Relaxed structures from a DFT study of C on Mo's site in MoSe2 (P63/mmc)

They can include metastable forms and reference structures, such as a clean host or a free molecule. Learned potentials proposed many of the starting structures, and made any amorphous part.

A periodic cell (CMo17Se36), relaxed in r2SCAN+rVV10:
54
Lattice="9.916 0 0 4.958 8.5875 0 0 0 13.0926" pbc="T T T"
Se 9.88 3.887 1.496
Se 4.933 0.937 1.618
Se 3.411 3.85 1.581
Se 6.567 3.828 1.602
Se 11.582 6.7 1.595
Se 8.228 6.75 1.624
Se 8.232 0.959 1.709
Se 4.988 6.795 1.707
Se 1.49 1.119 1.856
C 10.765 2.715 2.804
Mo 8.213 4.753 3.212
Mo 11.608 4.751 3.185
Mo 6.545 1.931 3.283
Mo 3.358 1.954 3.319
Mo 4.971 4.827 3.296
Mo 9.922 7.601 3.29
Mo 13.144 7.639 3.313
Mo 6.659 7.669 3.404
Se 9.905 3.247 4.458
Se 6.625 3.828 4.932
Se 3.313 3.852 4.946
Se 11.538 6.582 4.946
Se 4.986 0.94 4.963
Se 8.148 0.91 4.98
Se 8.33 6.594 4.957
Se 4.955 6.731 4.982
Se 1.829 0.895 5.058
Se 3.305 1.903 8.166
Se 6.606 1.903 8.165
Se 9.91 1.902 8.168
Se 4.956 4.762 8.172
Se 8.262 4.757 8.178
Se 11.562 4.759 8.175
Se 6.609 7.623 8.168
Se 9.913 7.624 8.171
Se 13.213 7.628 8.165
Mo 1.656 0.951 9.82
Mo 4.961 0.953 9.828
Mo 8.26 0.95 9.823
Mo 3.308 3.813 9.83
Mo 6.611 3.81 9.833
Mo 9.918 3.81 9.835
Mo 4.956 6.679 9.826
Mo 8.265 6.676 9.829
Mo 11.572 6.676 9.828
Se 3.299 1.897 11.486
Se 6.609 1.895 11.492
Se 9.911 1.891 11.48
Se 4.953 4.768 11.486
Se 8.26 4.763 11.488
Se 11.569 4.764 11.486
Se 6.604 7.631 11.48
Se 9.914 7.625 11.485
Se 13.216 7.631 11.487

A periodic cell (CMo17Se36, atomic moments summing to 1.7 μB), relaxed in r2SCAN+rVV10:
54
Lattice="9.916 0 0 4.958 8.5875 0 0 0 13.0926" pbc="T T T"
Se 9.9 3.907 1.497
Se 4.888 0.941 1.618
Se 3.394 3.831 1.588
Se 6.595 3.818 1.597
Se 11.599 6.729 1.599
Se 8.229 6.778 1.606
Se 8.206 0.968 1.669
Se 4.983 6.765 1.7
Se 1.409 1.118 1.907
C 10.746 2.753 2.847
Mo 6.551 1.878 3.242
Mo 8.244 4.819 3.195
Mo 11.608 4.777 3.185
Mo 3.341 1.94 3.341
Mo 4.979 4.802 3.289
Mo 9.92 7.614 3.289
Mo 13.176 7.608 3.343
Mo 6.659 7.65 3.403
Se 9.893 3.308 4.494
Se 3.318 3.847 4.946
Se 6.653 3.804 4.894
Se 11.532 6.582 4.945
Se 4.996 0.938 4.961
Se 8.184 0.883 4.967
Se 8.336 6.602 4.975
Se 4.961 6.697 4.992
Se 1.813 0.906 5.093
Se 3.306 1.905 8.168
Se 6.607 1.902 8.168
Se 9.909 1.902 8.163
Se 4.958 4.76 8.17
Se 8.264 4.756 8.172
Se 11.562 4.758 8.168
Se 6.608 7.621 8.166
Se 9.913 7.626 8.169
Se 13.217 7.626 8.162
Mo 1.653 0.95 9.817
Mo 8.261 0.948 9.822
Mo 4.959 0.952 9.828
Mo 3.307 3.812 9.828
Mo 6.611 3.809 9.831
Mo 9.918 3.808 9.831
Mo 4.957 6.676 9.824
Mo 8.264 6.675 9.826
Mo 11.571 6.675 9.823
Se 3.297 1.897 11.485
Se 6.609 1.896 11.49
Se 9.912 1.892 11.479
Se 4.955 4.767 11.485
Se 8.262 4.764 11.484
Se 11.569 4.765 11.48
Se 6.604 7.631 11.479
Se 9.915 7.625 11.482
Se 13.219 7.628 11.482

A periodic cell (CMo17Se36, charge +2), relaxed in r2SCAN+rVV10:
54
Lattice="9.916 0 0 4.958 8.5875 0 0 0 13.0926" pbc="T T T"
Se 1.752 0.907 1.478
Se 4.974 0.914 1.471
Se 8.213 0.933 1.509
Se 3.236 3.829 1.548
Se 6.665 3.854 1.54
Se 8.323 6.609 1.52
Se 11.525 6.603 1.548
Se 4.973 6.685 1.49
Se 9.92 3.145 2.316
Mo 3.383 1.888 3.133
Mo 6.538 1.932 3.148
Mo 6.635 7.628 3.122
Mo 13.198 7.64 3.113
Mo 4.953 4.77 3.16
Mo 9.915 7.627 3.203
Mo 8.213 4.844 3.308
Mo 11.594 4.815 3.307
C 9.914 2.211 4.113
Se 1.567 1.089 4.727
Se 8.355 1.103 4.715
Se 4.968 6.723 4.779
Se 4.966 0.949 4.876
Se 3.339 3.818 4.854
Se 6.57 3.833 4.867
Se 8.218 6.795 4.919
Se 11.613 6.776 4.894
Se 9.894 3.951 5.095
Se 3.307 1.898 8.181
Se 6.608 1.899 8.182
Se 9.915 1.898 8.178
Se 4.958 4.768 8.184
Se 8.255 4.77 8.18
Se 11.576 4.768 8.179
Se 6.606 7.628 8.184
Se 9.915 7.63 8.184
Se 13.224 7.629 8.181
Mo 1.657 0.954 9.841
Mo 4.963 0.951 9.846
Mo 8.267 0.954 9.838
Mo 3.309 3.812 9.838
Mo 6.617 3.815 9.837
Mo 9.919 3.814 9.822
Mo 4.961 6.681 9.845
Mo 8.266 6.676 9.84
Mo 11.575 6.678 9.838
Se 3.3 1.901 11.49
Se 6.616 1.903 11.489
Se 9.912 1.912 11.487
Se 4.955 4.761 11.485
Se 8.272 4.758 11.484
Se 11.561 4.759 11.483
Se 6.613 7.631 11.489
Se 9.917 7.618 11.487
Se 13.216 7.632 11.489

A periodic cell (CMo17Se36, charge -2), relaxed in r2SCAN+rVV10:
54
Lattice="9.916 0 0 4.958 8.5875 0 0 0 13.0926" pbc="T T T"
Se 9.925 3.9 1.474
Se 11.61 6.74 1.613
Se 8.259 6.756 1.63
Se 4.987 0.956 1.66
Se 3.358 3.807 1.664
Se 6.593 3.818 1.661
Se 4.987 6.721 1.716
Se 1.554 1.068 1.879
Se 8.398 1.08 1.899
C 9.935 2.209 2.517
Mo 8.27 4.802 3.218
Mo 11.593 4.796 3.225
Mo 4.972 4.786 3.327
Mo 9.94 7.622 3.317
Mo 3.39 1.915 3.367
Mo 6.551 1.938 3.372
Mo 6.67 7.608 3.386
Mo 13.198 7.591 3.374
Se 9.936 3.195 4.305
Se 4.983 0.925 5.027
Se 3.287 3.838 4.966
Se 6.668 3.86 4.971
Se 8.35 6.603 4.978
Se 11.544 6.612 4.991
Se 4.982 6.688 4.999
Se 1.786 0.888 5.064
Se 8.159 0.882 5.076
Se 3.303 1.904 8.148
Se 6.613 1.905 8.146
Se 13.22 7.63 8.149
Se 9.915 1.907 8.156
Se 4.958 4.763 8.156
Se 8.264 4.761 8.167
Se 11.563 4.761 8.165
Se 6.611 7.624 8.154
Se 9.914 7.625 8.157
Mo 1.66 0.951 9.811
Mo 4.963 0.956 9.812
Mo 8.263 0.953 9.811
Mo 3.31 3.811 9.822
Mo 6.611 3.81 9.824
Mo 9.919 3.814 9.832
Mo 4.959 6.677 9.823
Mo 8.266 6.678 9.823
Mo 11.575 6.68 9.817
Se 3.304 1.896 11.481
Se 6.609 1.895 11.483
Se 9.915 1.893 11.476
Se 4.955 4.765 11.486
Se 8.256 4.767 11.482
Se 11.574 4.769 11.48
Se 6.607 7.633 11.478
Se 9.919 7.632 11.477
Se 13.219 7.635 11.478

A periodic cell (CMo17Se36, charge -1, atomic moments summing to 0.8 μB), relaxed in r2SCAN+rVV10:
54
Lattice="9.916 0 0 4.958 8.5875 0 0 0 13.0926" pbc="T T T"
Se 9.92 3.885 1.468
Se 8.26 6.746 1.638
Se 11.608 6.736 1.631
Se 4.986 0.951 1.656
Se 3.377 3.826 1.652
Se 6.574 3.835 1.651
Se 1.585 1.073 1.843
Se 4.987 6.758 1.753
Se 8.371 1.083 1.861
C 9.936 2.172 2.477
Mo 8.252 4.77 3.224
Mo 11.608 4.768 3.227
Mo 4.968 4.801 3.34
Mo 9.939 7.617 3.324
Mo 3.398 1.938 3.355
Mo 6.546 1.958 3.358
Mo 6.694 7.626 3.403
Mo 13.172 7.612 3.397
Se 9.941 3.134 4.273
Se 1.793 0.893 5.046
Se 4.981 0.936 5.023
Se 8.168 0.896 5.043
Se 3.29 3.838 4.978
Se 6.66 3.86 4.982
Se 8.356 6.584 4.981
Se 11.53 6.584 4.988
Se 4.988 6.708 5.015
Se 3.305 1.905 8.157
Se 6.612 1.906 8.155
Se 9.915 1.907 8.163
Se 4.956 4.764 8.162
Se 8.266 4.761 8.172
Se 11.563 4.761 8.171
Se 6.612 7.627 8.159
Se 9.915 7.625 8.162
Se 13.217 7.63 8.156
Mo 1.659 0.953 9.816
Mo 4.963 0.955 9.818
Mo 8.264 0.954 9.816
Mo 3.31 3.813 9.825
Mo 6.612 3.814 9.825
Mo 9.92 3.814 9.835
Mo 4.96 6.679 9.821
Mo 8.267 6.679 9.823
Mo 11.574 6.679 9.821
Se 3.304 1.898 11.483
Se 6.609 1.899 11.483
Se 9.915 1.894 11.478
Se 4.956 4.768 11.485
Se 8.257 4.768 11.483
Se 11.573 4.769 11.482
Se 6.607 7.632 11.477
Se 9.917 7.63 11.479
Se 13.22 7.632 11.478

A periodic cell (CMo17Se36, charge +1, atomic moments summing to 0.9 μB), relaxed in r2SCAN+rVV10:
54
Lattice="9.916 0 0 4.958 8.5875 0 0 0 13.0926" pbc="T T T"
Se 1.756 0.916 1.495
Se 4.963 0.931 1.487
Se 8.187 0.929 1.51
Se 6.654 3.855 1.548
Se 8.327 6.604 1.54
Se 11.519 6.594 1.549
Se 4.975 6.707 1.492
Se 3.255 3.833 1.551
Se 9.927 3.094 2.33
Mo 13.177 7.643 3.113
Mo 6.652 7.651 3.117
Mo 3.387 1.919 3.165
Mo 6.526 1.941 3.167
Mo 4.949 4.798 3.17
Mo 9.922 7.634 3.204
Mo 8.231 4.805 3.306
Mo 11.596 4.793 3.305
C 9.915 2.178 4.128
Se 1.581 1.083 4.74
Se 8.339 1.096 4.727
Se 4.968 6.758 4.771
Se 4.966 0.95 4.89
Se 3.352 3.834 4.869
Se 6.561 3.841 4.869
Se 8.226 6.777 4.899
Se 11.606 6.766 4.892
Se 9.899 3.923 5.095
Se 3.307 1.899 8.173
Se 6.609 1.9 8.173
Se 9.915 1.897 8.17
Se 4.957 4.769 8.175
Se 8.256 4.771 8.172
Se 11.576 4.769 8.171
Se 6.607 7.628 8.176
Se 9.916 7.629 8.175
Se 13.223 7.63 8.174
Mo 1.656 0.954 9.833
Mo 4.963 0.952 9.836
Mo 8.266 0.954 9.832
Mo 3.307 3.814 9.83
Mo 6.616 3.815 9.829
Mo 9.919 3.814 9.815
Mo 4.961 6.682 9.836
Mo 8.266 6.677 9.832
Mo 11.574 6.677 9.831
Se 3.302 1.903 11.486
Se 6.614 1.904 11.485
Se 9.914 1.912 11.484
Se 4.956 4.763 11.482
Se 8.272 4.758 11.48
Se 11.56 4.76 11.481
Se 6.614 7.631 11.486
Se 9.918 7.62 11.484
Se 13.214 7.632 11.487

A periodic cell (CMo17Se36, charge +1, atomic moments summing to 0.9 μB), relaxed in r2SCAN+rVV10:
54
Lattice="9.916 0 0 4.958 8.5875 0 0 0 13.0926" pbc="T T T"
Se 1.705 0.875 1.537
Se 3.263 3.826 1.511
Se 9.848 3.961 1.525
Se 8.263 6.718 1.501
Se 5.063 0.989 1.583
Se 6.586 3.814 1.553
Se 4.91 6.71 1.553
Se 11.619 6.807 1.576
Se 8.898 1.357 2.338
Mo 3.298 1.882 3.133
Mo 11.51 4.825 3.13
Mo 4.902 4.771 3.201
Mo 8.161 4.842 3.193
Mo 6.585 7.554 3.196
Mo 9.903 7.659 3.212
Mo 6.591 1.993 3.321
Mo 13.252 7.625 3.317
C 9.695 1.815 4.144
Se 1.492 0.958 4.74
Se 9.815 3.73 4.74
Se 3.208 3.799 4.788
Se 4.884 0.97 4.893
Se 6.537 3.894 4.909
Se 4.955 6.629 4.907
Se 8.253 6.706 4.895
Se 11.514 6.654 4.895
Se 8.197 0.947 5.114
Se 3.313 1.911 8.179
Se 6.611 1.914 8.175
Se 9.928 1.912 8.177
Se 4.961 4.768 8.182
Se 8.273 4.774 8.181
Se 11.576 4.768 8.181
Se 6.62 7.633 8.181
Se 9.922 7.634 8.181
Se 13.231 7.627 8.178
Mo 1.667 0.96 9.837
Mo 4.97 0.962 9.837
Mo 8.276 0.962 9.823
Mo 3.315 3.819 9.844
Mo 6.625 3.823 9.837
Mo 9.927 3.822 9.838
Mo 4.973 6.684 9.839
Mo 8.277 6.685 9.842
Mo 11.582 6.684 9.835
Se 3.311 1.902 11.499
Se 6.624 1.907 11.488
Se 9.917 1.905 11.487
Se 4.965 4.77 11.492
Se 8.273 4.77 11.493
Se 11.569 4.774 11.494
Se 6.617 7.639 11.492
Se 9.929 7.636 11.489
Se 13.227 7.64 11.482

A periodic cell (CMo17Se36, charge +1, atomic moments summing to 0.8 μB), relaxed in r2SCAN+rVV10:
54
Lattice="9.916 0 0 4.958 8.5875 0 0 0 13.0926" pbc="T T T"
Se 8.288 0.941 1.484
Se 4.932 0.989 1.631
Se 6.616 3.877 1.572
Se 9.891 3.947 1.632
Se 5.001 6.593 1.567
Se 11.573 6.684 1.6
Se 8.248 6.816 1.616
Se 3.24 3.782 1.705
Se 1.456 1.093 1.872
C 9.698 0.762 2.844
Mo 6.665 1.986 3.197
Mo 8.265 4.876 3.226
Mo 13.291 7.619 3.193
Mo 4.949 4.752 3.288
Mo 11.544 4.849 3.338
Mo 6.589 7.618 3.321
Mo 9.961 7.681 3.292
Mo 3.335 1.884 3.409
Se 8.791 1.286 4.484
Se 5.128 0.994 4.939
Se 6.675 3.843 4.903
Se 9.915 3.967 4.947
Se 11.659 6.801 4.935
Se 3.299 3.839 4.992
Se 4.96 6.671 4.957
Se 8.298 6.705 4.96
Se 1.809 0.863 5.078
Se 3.313 1.919 8.14
Se 6.622 1.922 8.147
Se 9.915 1.926 8.139
Se 4.964 4.782 8.145
Se 8.268 4.788 8.144
Se 11.567 4.79 8.138
Se 6.613 7.647 8.143
Se 9.923 7.651 8.145
Se 13.228 7.655 8.144
Mo 1.66 0.974 9.79
Mo 4.968 0.974 9.8
Mo 8.277 0.975 9.806
Mo 3.31 3.834 9.794
Mo 6.622 3.836 9.801
Mo 9.923 3.841 9.797
Mo 4.966 6.697 9.799
Mo 8.271 6.7 9.799
Mo 11.579 6.698 9.797
Se 3.305 1.922 11.453
Se 6.617 1.924 11.461
Se 9.928 1.93 11.452
Se 4.957 4.782 11.453
Se 8.27 4.791 11.458
Se 11.573 4.787 11.454
Se 9.922 7.649 11.455
Se 13.227 7.643 11.456
Se 6.613 7.654 11.454

A periodic cell (CMo17Se36, atomic moments summing to 1.7 μB), relaxed in r2SCAN+rVV10:
54
Lattice="9.916 0 0 4.958 8.5875 0 0 0 13.0926" pbc="T T T"
Se 8.196 0.93 1.409
Se 4.885 0.954 1.594
Se 6.569 3.877 1.613
Se 4.974 6.635 1.609
Se 11.513 6.639 1.594
Se 8.255 6.69 1.619
Se 3.247 3.802 1.688
Se 1.486 0.968 1.795
Se 9.833 3.692 1.798
C 9.665 1.784 2.418
Mo 6.576 1.957 3.184
Mo 13.227 7.601 3.178
Mo 3.313 1.894 3.347
Mo 4.924 4.766 3.3
Mo 8.192 4.828 3.328
Mo 6.611 7.561 3.326
Mo 9.908 7.645 3.286
Mo 11.546 4.81 3.353
Se 8.84 1.302 4.227
Se 5.04 0.969 4.932
Se 6.598 3.794 4.947
Se 4.915 6.705 4.944
Se 11.609 6.776 4.936
Se 1.73 0.878 4.992
Se 3.281 3.82 4.979
Se 9.88 3.937 4.996
Se 8.288 6.709 4.999
Se 3.315 1.901 8.123
Se 6.625 1.899 8.133
Se 9.918 1.898 8.13
Se 4.966 4.765 8.126
Se 8.274 4.763 8.125
Se 11.575 4.766 8.125
Se 6.617 7.628 8.126
Se 9.93 7.629 8.13
Se 13.231 7.632 8.136
Mo 1.667 0.952 9.781
Mo 4.971 0.954 9.787
Mo 8.277 0.954 9.798
Mo 3.317 3.814 9.785
Mo 6.625 3.816 9.785
Mo 9.93 3.815 9.782
Mo 4.974 6.676 9.787
Mo 8.278 6.678 9.782
Mo 11.583 6.675 9.787
Se 3.311 1.902 11.445
Se 6.614 1.906 11.448
Se 9.932 1.904 11.443
Se 4.965 4.762 11.445
Se 8.275 4.766 11.441
Se 11.576 4.762 11.443
Se 6.623 7.629 11.44
Se 9.924 7.625 11.442
Se 13.231 7.618 11.444

A periodic cell (CMo17Se36, atomic moments summing to 1.7 μB), relaxed in r2SCAN+rVV10:
54
Lattice="9.916 0 0 4.958 8.5875 0 0 0 13.0926" pbc="T T T"
Se 8.214 0.945 1.519
Se 1.698 0.844 1.629
Se 4.905 0.931 1.601
Se 6.528 3.873 1.589
Se 8.32 6.572 1.633
Se 11.519 6.617 1.613
Se 4.96 6.65 1.599
Se 3.209 3.769 1.701
Se 9.913 3.517 1.917
C 8.756 2.255 2.892
Mo 6.564 1.93 3.204
Mo 6.662 7.572 3.236
Mo 13.207 7.598 3.211
Mo 3.329 1.843 3.335
Mo 8.214 4.731 3.345
Mo 4.898 4.753 3.295
Mo 9.931 7.626 3.297
Mo 11.519 4.8 3.398
Se 8.713 1.185 4.521
Se 4.959 6.702 4.902
Se 1.732 0.869 4.957
Se 5.038 0.946 4.952
Se 3.276 3.777 4.986
Se 6.559 3.796 4.962
Se 8.26 6.679 4.953
Se 11.61 6.767 4.976
Se 9.877 3.966 5.104
Se 3.318 1.907 8.168
Se 6.626 1.907 8.174
Se 9.927 1.902 8.169
Se 4.966 4.775 8.173
Se 8.267 4.771 8.172
Se 11.579 4.775 8.17
Se 6.62 7.63 8.175
Se 9.926 7.634 8.176
Se 13.235 7.641 8.177
Mo 1.671 0.954 9.827
Mo 4.972 0.959 9.831
Mo 8.28 0.962 9.837
Mo 3.316 3.819 9.829
Mo 6.621 3.821 9.831
Mo 9.929 3.819 9.82
Mo 4.973 6.685 9.835
Mo 8.276 6.68 9.832
Mo 11.583 6.683 9.831
Se 3.313 1.907 11.49
Se 6.617 1.912 11.489
Se 9.937 1.911 11.483
Se 4.963 4.769 11.488
Se 8.277 4.764 11.486
Se 11.572 4.767 11.484
Se 6.626 7.634 11.493
Se 9.926 7.631 11.487
Se 13.23 7.635 11.491

A periodic cell (CMo17Se36, charge -1, atomic moments summing to 0.8 μB), relaxed in r2SCAN+rVV10:
54
Lattice="9.916 0 0 4.958 8.5875 0 0 0 13.0926" pbc="T T T"
Se 8.129 0.914 1.435
Se 4.862 1.017 1.607
Se 3.239 3.87 1.642
Se 6.615 3.896 1.578
Se 9.899 3.975 1.606
Se 4.984 6.712 1.622
Se 11.527 6.74 1.595
Se 8.206 6.813 1.608
Se 1.229 1.264 2.029
Mo 6.592 1.958 3.166
Mo 8.251 4.875 3.24
Mo 13.199 7.667 3.206
Mo 3.286 1.991 3.337
Mo 4.938 4.784 3.269
Mo 11.548 4.892 3.294
Mo 9.889 7.695 3.268
Mo 6.612 7.655 3.358
C 10.166 0.755 3.644
Se 8.507 1.174 4.61
Se 5.013 1.021 4.916
Se 6.648 3.839 4.876
Se 9.901 3.937 4.911
Se 4.908 6.662 4.949
Se 11.581 6.817 4.94
Se 1.672 0.977 5.023
Se 3.277 3.901 4.953
Se 8.283 6.716 4.959
Se 3.3 1.916 8.151
Se 6.61 1.913 8.158
Se 9.902 1.922 8.162
Se 4.953 4.778 8.151
Se 8.259 4.778 8.151
Se 11.555 4.783 8.15
Se 6.601 7.638 8.155
Se 9.912 7.643 8.157
Se 13.215 7.648 8.159
Mo 1.649 0.968 9.807
Mo 4.957 0.968 9.815
Mo 8.261 0.968 9.826
Mo 3.3 3.831 9.809
Mo 6.61 3.83 9.814
Mo 9.913 3.836 9.818
Mo 4.954 6.689 9.813
Mo 8.261 6.69 9.812
Mo 11.57 6.691 9.816
Se 3.294 1.917 11.47
Se 6.603 1.917 11.483
Se 9.914 1.92 11.476
Se 4.947 4.777 11.473
Se 8.258 4.782 11.478
Se 11.562 4.78 11.477
Se 6.602 7.644 11.467
Se 9.909 7.639 11.472
Se 13.218 7.639 11.479

A periodic cell (CMo17Se36, charge -1, atomic moments summing to 0.8 μB), relaxed in r2SCAN+rVV10:
54
Lattice="9.916 0 0 4.958 8.5875 0 0 0 13.0926" pbc="T T T"
Se 9.856 4.068 1.443
Se 8.089 0.984 1.585
Se 4.777 1.051 1.594
Se 3.233 3.881 1.597
Se 6.545 3.857 1.569
Se 4.873 6.77 1.617
Se 11.475 6.806 1.577
Se 8.127 6.867 1.574
Se 1.108 1.259 2.053
Mo 8.212 4.894 3.14
Mo 6.473 1.932 3.237
Mo 4.905 4.836 3.247
Mo 11.51 4.885 3.189
Mo 3.217 1.993 3.35
Mo 6.503 7.661 3.336
Mo 9.804 7.732 3.251
Mo 13.106 7.653 3.269
C 10.928 2.26 3.705
Se 9.859 3.655 4.633
Se 6.609 3.873 4.843
Se 8.138 0.988 4.878
Se 3.256 3.958 4.934
Se 4.842 6.718 4.938
Se 8.224 6.692 4.928
Se 11.446 6.729 4.914
Se 1.581 0.959 5.034
Se 4.89 1.029 4.953
Se 3.292 1.914 8.14
Se 6.599 1.907 8.136
Se 9.889 1.915 8.148
Se 4.944 4.771 8.138
Se 8.254 4.769 8.14
Se 11.544 4.773 8.139
Se 6.592 7.633 8.138
Se 9.9 7.637 8.142
Se 13.2 7.642 8.135
Mo 1.637 0.962 9.792
Mo 4.946 0.963 9.8
Mo 8.245 0.959 9.805
Mo 3.291 3.824 9.795
Mo 6.599 3.819 9.796
Mo 9.902 3.825 9.81
Mo 4.94 6.687 9.794
Mo 8.249 6.684 9.796
Mo 11.558 6.686 9.798
Se 3.283 1.911 11.455
Se 6.592 1.91 11.465
Se 9.9 1.907 11.464
Se 4.941 4.775 11.453
Se 8.242 4.777 11.459
Se 11.559 4.775 11.46
Se 6.59 7.64 11.451
Se 9.899 7.636 11.456
Se 13.205 7.636 11.461

A periodic cell (CMo17Se36, charge -2), relaxed in r2SCAN+rVV10:
54
Lattice="9.916 0 0 4.958 8.5875 0 0 0 13.0926" pbc="T T T"
Se 8.314 0.951 1.541
Se 11.565 6.653 1.54
Se 4.952 0.934 1.564
Se 3.276 3.751 1.646
Se 6.624 3.826 1.569
Se 9.907 3.896 1.557
Se 5.028 6.601 1.585
Se 8.243 6.757 1.608
Se 1.452 1.142 1.949
C 9.697 0.7 2.933
Mo 6.607 1.903 3.191
Mo 8.252 4.807 3.209
Mo 13.216 7.577 3.177
Mo 3.378 1.832 3.346
Mo 4.96 4.713 3.257
Mo 11.572 4.824 3.26
Mo 6.632 7.626 3.335
Mo 9.965 7.634 3.251
Se 8.656 1.174 4.525
Se 3.28 3.807 4.918
Se 6.656 3.803 4.878
Se 9.931 3.861 4.872
Se 4.95 6.634 4.911
Se 8.323 6.655 4.9
Se 11.626 6.721 4.923
Se 5.086 0.925 4.953
Se 1.823 0.848 5.101
Se 3.316 1.924 8.124
Se 6.618 1.924 8.138
Se 9.916 1.929 8.13
Se 4.961 4.787 8.128
Se 8.269 4.785 8.128
Se 11.569 4.789 8.127
Se 6.611 7.643 8.126
Se 9.922 7.648 8.135
Se 13.226 7.653 8.139
Mo 1.663 0.974 9.779
Mo 4.966 0.973 9.797
Mo 8.277 0.977 9.8
Mo 3.312 3.835 9.794
Mo 6.619 3.841 9.796
Mo 9.924 3.842 9.794
Mo 4.966 6.695 9.796
Mo 8.269 6.696 9.793
Mo 11.578 6.696 9.798
Se 6.612 7.654 11.448
Se 3.303 1.919 11.455
Se 6.615 1.925 11.46
Se 9.93 1.928 11.45
Se 4.958 4.784 11.461
Se 8.27 4.788 11.463
Se 11.569 4.783 11.461
Se 9.917 7.644 11.455
Se 13.227 7.646 11.456

A periodic cell (CMo17Se36, atomic moments summing to 1.7 μB), relaxed in r2SCAN+rVV10:
54
Lattice="9.916 0 0 4.958 8.5875 0 0 0 13.0926" pbc="T T T"
Se 1.715 0.899 1.527
Se 3.274 3.835 1.542
Se 9.87 3.958 1.522
Se 8.28 6.725 1.519
Se 5.034 0.984 1.589
Se 6.591 3.807 1.572
Se 4.906 6.716 1.572
Se 11.6 6.786 1.585
Se 8.833 1.32 2.3
Mo 3.307 1.908 3.171
Mo 4.918 4.78 3.219
Mo 8.186 4.843 3.189
Mo 11.537 4.821 3.17
Mo 6.601 7.577 3.188
Mo 9.901 7.658 3.232
Mo 6.569 1.968 3.339
Mo 13.22 7.616 3.339
C 9.662 1.795 4.106
Se 1.476 0.982 4.718
Se 9.825 3.702 4.723
Se 3.243 3.816 4.831
Se 4.877 0.966 4.923
Se 6.564 3.893 4.907
Se 4.968 6.651 4.908
Se 8.244 6.705 4.897
Se 11.506 6.652 4.926
Se 8.184 0.939 5.112
Se 3.312 1.909 8.169
Se 6.612 1.913 8.167
Se 9.93 1.913 8.171
Se 4.964 4.769 8.169
Se 8.275 4.774 8.173
Se 11.574 4.769 8.171
Se 6.621 7.635 8.173
Se 9.922 7.634 8.172
Se 13.231 7.628 8.168
Mo 1.667 0.96 9.832
Mo 4.97 0.961 9.828
Mo 8.277 0.961 9.815
Mo 3.317 3.82 9.829
Mo 6.624 3.824 9.827
Mo 9.928 3.823 9.832
Mo 4.973 6.683 9.828
Mo 8.276 6.685 9.832
Mo 11.582 6.684 9.826
Se 3.314 1.907 11.492
Se 6.624 1.907 11.481
Se 9.918 1.905 11.483
Se 4.967 4.771 11.487
Se 8.271 4.771 11.488
Se 11.575 4.773 11.487
Se 6.617 7.636 11.488
Se 9.928 7.635 11.484
Se 13.229 7.64 11.477

A periodic cell (CMo17Se36, charge +2), relaxed in r2SCAN+rVV10:
54
Lattice="9.916 0 0 4.958 8.5875 0 0 0 13.0926" pbc="T T T"
Se 1.7 0.877 1.525
Se 3.275 3.83 1.506
Se 6.589 3.806 1.544
Se 9.852 3.962 1.533
Se 4.909 6.718 1.538
Se 8.269 6.715 1.493
Se 5.054 0.993 1.585
Se 11.614 6.803 1.567
Se 8.891 1.348 2.347
Mo 3.289 1.898 3.131
Mo 11.52 4.823 3.126
Mo 4.915 4.782 3.194
Mo 8.167 4.835 3.18
Mo 6.59 7.557 3.173
Mo 9.906 7.659 3.212
Mo 6.585 1.997 3.327
Mo 13.247 7.617 3.307
C 9.692 1.806 4.154
Se 1.493 0.953 4.742
Se 9.817 3.724 4.745
Se 3.219 3.808 4.786
Se 4.873 0.972 4.89
Se 6.539 3.895 4.909
Se 4.95 6.635 4.903
Se 8.253 6.706 4.884
Se 11.513 6.65 4.898
Se 8.186 0.937 5.114
Se 3.315 1.91 8.184
Se 6.612 1.913 8.183
Se 9.926 1.911 8.183
Se 4.964 4.767 8.188
Se 8.273 4.776 8.187
Se 11.576 4.767 8.184
Se 6.619 7.63 8.187
Se 9.92 7.631 8.189
Se 13.234 7.628 8.184
Mo 1.668 0.959 9.839
Mo 4.97 0.963 9.842
Mo 8.276 0.963 9.829
Mo 3.317 3.82 9.845
Mo 6.626 3.823 9.842
Mo 9.927 3.824 9.841
Mo 4.973 6.686 9.846
Mo 8.275 6.685 9.848
Mo 11.583 6.683 9.839
Se 3.309 1.902 11.498
Se 6.623 1.908 11.491
Se 9.918 1.907 11.485
Se 4.963 4.771 11.492
Se 8.272 4.77 11.495
Se 11.571 4.773 11.492
Se 6.618 7.643 11.495
Se 9.927 7.634 11.488
Se 13.225 7.64 11.482
